Relaxed structures: GaVC2

Biaxial strain was applied to GaVC2 in the (0001) plane. Positive strain is tensile. The atoms and the rest of the lattice relaxed, so that the only stress is the imposed one.

GaVC2 (P3m1), relaxed in PBE (GPAW):
{"group": "P3m1", "cell": {"a": 3.306, "c": 15.908}, "sites": [["C", "1a", 0, 0, 0.3786], ["C", "1a", 0, 0, 0.8885], ["C", "1b", "1/3", "2/3", 0.0415], ["C", "1b", "1/3", "2/3", 0.7099], ["C", "1c", "2/3", "1/3", 0.1977], ["C", "1c", "2/3", "1/3", 0.5285], ["Ga", "1b", "1/3", "2/3", 0.8374], ["Ga", "1c", "2/3", "1/3", 0.3373], ["Ga", "1c", "2/3", "1/3", 0.6662], ["V", "1a", 0, 0, 0.0014], ["V", "1a", 0, 0, 0.4952], ["V", "1b", "1/3", "2/3", 0.1638]]}

GaVC2 (P3m1), relaxed in PBEsol (VASP):
{"group": "P3m1", "cell": {"a": 3.248, "c": 15.656}, "sites": [["C", "1a", 0, 0, 0.3776], ["C", "1a", 0, 0, 0.8855], ["C", "1b", "1/3", "2/3", 0.0412], ["C", "1b", "1/3", "2/3", 0.7099], ["C", "1c", "2/3", "1/3", 0.2], ["C", "1c", "2/3", "1/3", 0.5307], ["Ga", "1b", "1/3", "2/3", 0.8369], ["Ga", "1c", "2/3", "1/3", 0.3384], ["Ga", "1c", "2/3", "1/3", 0.6666], ["V", "1a", 0, 0, 0.4952], ["V", "1a", 0, 0, 0.9999], ["V", "1b", "1/3", "2/3", 0.1642]]}

GaVC2 (P3m1), -1% biaxial strain in the (0001) plane, relaxed in PBE (GPAW):
{"group": "P3m1", "cell": {"a": 3.273, "c": 16.038}, "sites": [["C", "1a", 0, 0, 0.3792], ["C", "1a", 0, 0, 0.8887], ["C", "1b", "1/3", "2/3", 0.0419], ["C", "1b", "1/3", "2/3", 0.7107], ["C", "1c", "2/3", "1/3", 0.1993], ["C", "1c", "2/3", "1/3", 0.5297], ["Ga", "1b", "1/3", "2/3", 0.837], ["Ga", "1c", "2/3", "1/3", 0.3363], ["Ga", "1c", "2/3", "1/3", 0.6648], ["V", "1a", 0, 0, 0.0008], ["V", "1a", 0, 0, 0.4945], ["V", "1b", "1/3", "2/3", 0.1633]]}

GaVC2 (P3m1), -1% biaxial strain in the (0001) plane, relaxed in PBEsol (VASP):
{"group": "P3m1", "cell": {"a": 3.216, "c": 15.787}, "sites": [["C", "1a", 0, 0, 0.3781], ["C", "1a", 0, 0, 0.8857], ["C", "1b", "1/3", "2/3", 0.0417], ["C", "1b", "1/3", "2/3", 0.7106], ["C", "1c", "2/3", "1/3", 0.2017], ["C", "1c", "2/3", "1/3", 0.5319], ["Ga", "1b", "1/3", "2/3", 0.8364], ["Ga", "1c", "2/3", "1/3", 0.3374], ["Ga", "1c", "2/3", "1/3", 0.6654], ["V", "1a", 0, 0, 0.4945], ["V", "1a", 0, 0, 0.9992], ["V", "1b", "1/3", "2/3", 0.1637]]}

GaVC2 (P3m1), +1% biaxial strain in the (0001) plane, relaxed in PBE (GPAW):
{"group": "P3m1", "cell": {"a": 3.339, "c": 15.773}, "sites": [["C", "1a", 0, 0, 0.378], ["C", "1a", 0, 0, 0.8884], ["C", "1b", "1/3", "2/3", 0.0412], ["C", "1b", "1/3", "2/3", 0.7092], ["C", "1c", "2/3", "1/3", 0.1959], ["C", "1c", "2/3", "1/3", 0.5272], ["Ga", "1b", "1/3", "2/3", 0.8379], ["Ga", "1c", "2/3", "1/3", 0.3384], ["Ga", "1c", "2/3", "1/3", 0.6675], ["V", "1a", 0, 0, 0.0022], ["V", "1a", 0, 0, 0.4959], ["V", "1b", "1/3", "2/3", 0.1644]]}

GaVC2 (P3m1), +1% biaxial strain in the (0001) plane, relaxed in PBEsol (VASP):
{"group": "P3m1", "cell": {"a": 3.281, "c": 15.524}, "sites": [["C", "1a", 0, 0, 0.3771], ["C", "1a", 0, 0, 0.8854], ["C", "1b", "1/3", "2/3", 0.0408], ["C", "1b", "1/3", "2/3", 0.7091], ["C", "1c", "2/3", "1/3", 0.1982], ["C", "1c", "2/3", "1/3", 0.5293], ["Ga", "1b", "1/3", "2/3", 0.8374], ["Ga", "1c", "2/3", "1/3", 0.3395], ["Ga", "1c", "2/3", "1/3", 0.668], ["V", "1a", 0, 0, 0.0006], ["V", "1a", 0, 0, 0.496], ["V", "1b", "1/3", "2/3", 0.1648]]}

GaVC2 (P3m1), +2% biaxial strain in the (0001) plane, relaxed in PBE (GPAW):
{"group": "P3m1", "cell": {"a": 3.372, "c": 15.648}, "sites": [["C", "1a", 0, 0, 0.3773], ["C", "1a", 0, 0, 0.8883], ["C", "1b", "1/3", "2/3", 0.0408], ["C", "1b", "1/3", "2/3", 0.7085], ["C", "1c", "2/3", "1/3", 0.1943], ["C", "1c", "2/3", "1/3", 0.526], ["Ga", "1b", "1/3", "2/3", 0.8387], ["Ga", "1c", "2/3", "1/3", 0.3393], ["Ga", "1c", "2/3", "1/3", 0.6686], ["V", "1a", 0, 0, 0.003], ["V", "1a", 0, 0, 0.4965], ["V", "1b", "1/3", "2/3", 0.165]]}

GaVC2 (P3m1), +2% biaxial strain in the (0001) plane, relaxed in PBEsol (VASP):
{"group": "P3m1", "cell": {"a": 3.313, "c": 15.394}, "sites": [["C", "1a", 0, 0, 0.3765], ["C", "1a", 0, 0, 0.8853], ["C", "1b", "1/3", "2/3", 0.0404], ["C", "1b", "1/3", "2/3", 0.7084], ["C", "1c", "2/3", "1/3", 0.1963], ["C", "1c", "2/3", "1/3", 0.5279], ["Ga", "1b", "1/3", "2/3", 0.8381], ["Ga", "1c", "2/3", "1/3", 0.3405], ["Ga", "1c", "2/3", "1/3", 0.6691], ["V", "1a", 0, 0, 0.0014], ["V", "1a", 0, 0, 0.4967], ["V", "1b", "1/3", "2/3", 0.1654]]}

GaVC2 (P3m1), +2% biaxial strain in the (0001) plane, other dimensions held, relaxed in PBE (GPAW):
{"group": "P3m1", "cell": {"a": 3.372, "c": 15.905}, "sites": [["C", "1a", 0, 0, 0.3782], ["C", "1a", 0, 0, 0.8887], ["C", "1b", "1/3", "2/3", 0.0407], ["C", "1b", "1/3", "2/3", 0.7094], ["C", "1c", "2/3", "1/3", 0.1943], ["C", "1c", "2/3", "1/3", 0.5264], ["Ga", "1b", "1/3", "2/3", 0.8382], ["Ga", "1c", "2/3", "1/3", 0.3396], ["Ga", "1c", "2/3", "1/3", 0.669], ["V", "1a", 0, 0, 0.002], ["V", "1a", 0, 0, 0.496], ["V", "1b", "1/3", "2/3", 0.1637]]}

GaVC2 (P3m1), +2% biaxial strain in the (0001) plane, other dimensions held, relaxed in PBEsol (VASP):
{"group": "P3m1", "cell": {"a": 3.313, "c": 15.657}, "sites": [["C", "1a", 0, 0, 0.3773], ["C", "1a", 0, 0, 0.886], ["C", "1b", "1/3", "2/3", 0.0405], ["C", "1b", "1/3", "2/3", 0.7091], ["C", "1c", "2/3", "1/3", 0.1963], ["C", "1c", "2/3", "1/3", 0.5282], ["Ga", "1b", "1/3", "2/3", 0.8376], ["Ga", "1c", "2/3", "1/3", 0.3407], ["Ga", "1c", "2/3", "1/3", 0.6693], ["V", "1a", 0, 0, 0.0006], ["V", "1a", 0, 0, 0.4961], ["V", "1b", "1/3", "2/3", 0.1643]]}
